Crystal record: CdCrSi (C2)

This crystal was derived from PbCrSi (C2; itself made from CrSi2 by substitution) by replacing Pb by Cd.

The geometry is from PBEsol (VASP, 500 eV cutoff) under symmetry constraints. Single-point runs followed with SCAN (VASP) and LDA (GPAW). Values from the machine-learned potential SevenNet-l3i5 follow a separate relaxation.

Computing times, on virtual CPUs of a shared server
Method | k-points | One run
PBEsol (VASP) | 7×7×5 | not given
LDA (GPAW) | 7×7×5 | 3.4 min on 8 CPUs
SCAN (VASP) | 7×7×5 | not given
SevenNet-l3i5 | n/a | under 1 s on 1 CPU
One run is the wall time to compute the 9-atom cell from scratch, at fixed geometry with those k-points, plus any analysis of its bands, orbitals and charges, which differs between methods.

A machine-learned potential finds that this structure, once disturbed, distorts and gains at least 20 meV per atom. The density of states is a broadened average over interpolated bands, and can be 20% or more from the value at the Fermi level itself. The spins were started parallel, and another order may lie lower.

The crystal is monoclinic (C2). Its primitive cell in POSCAR format:
CdCrSi
1.0
2.3555 -5.0651 -0.2278
2.3555 5.0651 -0.2278
-0.6525 0 6.2653
Si Cr Cd
3 3 3
Direct
0.5294 0.8216 0.6688
0.1784 0.4706 0.3312
0.8851 0.1149 0
0.0065 0.3478 0.673
0.4099 0.5901 0
0.6522 0.9935 0.327
0.7575 0.564 0.3307
0.1451 0.8549 0
0.436 0.2425 0.6693

Property | Method and value
Formation energy (eV/atom) | PBEsol gives 0.198, SevenNet-l3i5 gives 0.181
Spin moment per atom (μB) | PBEsol gives 0.14, SCAN gives 0.51, LDA gives 0.00
Volume per atom (Å³) | PBEsol gives 16.44, SevenNet-l3i5 gives 17.54
Density of states at E_F (states/eV per atom) | PBEsol gives 0.69, SCAN gives 0.52, LDA gives 0.74

It has no band gap in PBEsol, and the states at the Fermi level are mainly Cr d.

At 0 K, SevenNet-l3i5 finds it unstable against strain. In PBEsol it is unstable against its elements.